Relaxed structures: MgSiO3

Films of MgSiO3 with (0001) faces were cut to different thicknesses. Each has the bulk's composition, and bare surfaces. The in-plane lattice was held at the bulk's, and all atoms relaxed.

The (0001) surface of MgSiO3 (R-3), 4.6 Å film, relaxed in PBE (VASP):
10
Lattice="4.7818 0 0 -2.3909 4.1412 0 0 0 16.8198" pbc="T T F"
Mg 0 2.761 6.867
O 3.3 0.195 7.403
O 0.909 1.186 7.403
O 2.963 2.761 7.403
Si 0 0 8.41
Si 2.391 1.38 8.41
O 1.481 0.195 9.417
O 3.872 1.186 9.417
O 1.819 2.761 9.417
Mg 0 2.761 9.953

The (0001) surface of MgSiO3 (R-3), 9.1 Å film, relaxed in PBE (VASP):
20
Lattice="4.7818 0 0 -2.3909 4.1412 0 0 0 21.3915" pbc="T T F"
Mg 0 2.761 6.978
O 3.303 0.228 7.379
O 0.937 1.166 7.379
O 2.932 2.746 7.379
Si 0 0 8.301
Si 2.391 1.38 8.428
O 1.474 0.13 9.396
O 3.932 1.212 9.396
O 1.766 2.799 9.396
Mg 0 2.761 10.364
Mg 0 0 11.028
O 0.85 1.549 11.995
O -1.474 2.631 11.995
O 0.625 4.103 11.995
Si 2.391 1.38 12.964
Si 0 2.761 13.09
O 1.849 0.014 14.013
O 3.845 1.594 14.013
O 1.479 2.532 14.013
Mg 0 0 14.413

The (0001) surface of MgSiO3 (R-3), 13.7 Å film, relaxed in PBE (VASP):
30
Lattice="4.7818 0 0 -2.3909 4.1412 0 0 0 25.9633" pbc="T T F"
Mg 0 2.761 6.973
O 3.303 0.227 7.38
O 0.936 1.167 7.38
O 2.934 2.747 7.38
Si 0 0 8.306
Si 2.391 1.38 8.427
O 1.472 0.133 9.398
O 3.93 1.208 9.398
O 1.77 2.799 9.398
Mg 0 2.761 10.35
Mg 0 0 11.054
O 0.855 1.577 11.972
O -1.453 2.612 11.972
O 0.598 4.093 11.972
Si 2.391 1.38 12.855
Si 0 2.761 13.108
O 1.793 0.048 13.991
O 3.844 1.529 13.991
O 1.536 2.565 13.991
Mg 0 0 14.909
Mg 2.391 1.38 15.614
O 0.621 1.342 16.565
O -1.539 2.933 16.565
O 0.919 4.008 16.565
Si 0 2.761 17.537
Si 0 0 17.657
O -0.543 1.394 18.583
O 1.455 2.974 18.583
O -0.912 3.914 18.583
Mg 2.391 1.38 18.991

The (0001) surface of MgSiO3 (R-3), 18.3 Å film, relaxed in PBE (VASP):
40
Lattice="4.7818 0 0 -2.3909 4.1412 0 0 0 30.535" pbc="T T F"
Mg 0 2.761 6.98
O 3.303 0.227 7.383
O 0.936 1.167 7.383
O 2.933 2.747 7.383
Si 0 0 8.309
Si 2.391 1.38 8.429
O 1.472 0.133 9.401
O 3.93 1.209 9.401
O 1.77 2.8 9.401
Mg 0 2.761 10.352
Mg 0 0 11.055
O 0.855 1.576 11.975
O -1.454 2.613 11.975
O 0.599 4.093 11.975
Si 2.391 1.38 12.861
Si 0 2.761 13.108
O 1.797 0.048 13.994
O 3.842 1.532 13.994
O 1.534 2.561 13.994
Mg 0 0 14.895
Mg 2.391 1.38 15.64
O 0.594 1.332 16.541
O -1.534 2.96 16.541
O 0.94 3.99 16.541
Si 0 2.761 17.427
Si 0 0 17.674
O -0.599 1.428 18.56
O 1.454 2.908 18.56
O -0.855 3.946 18.56
Mg 2.391 1.38 19.48
Mg 0 2.761 20.183
O 3.242 0.172 21.134
O 0.918 1.247 21.134
O 3.012 2.722 21.134
Si 0 0 22.106
Si 2.391 1.38 22.226
O 1.455 0.213 23.152
O 3.87 1.153 23.152
O 1.848 2.775 23.152
Mg 0 2.761 23.555
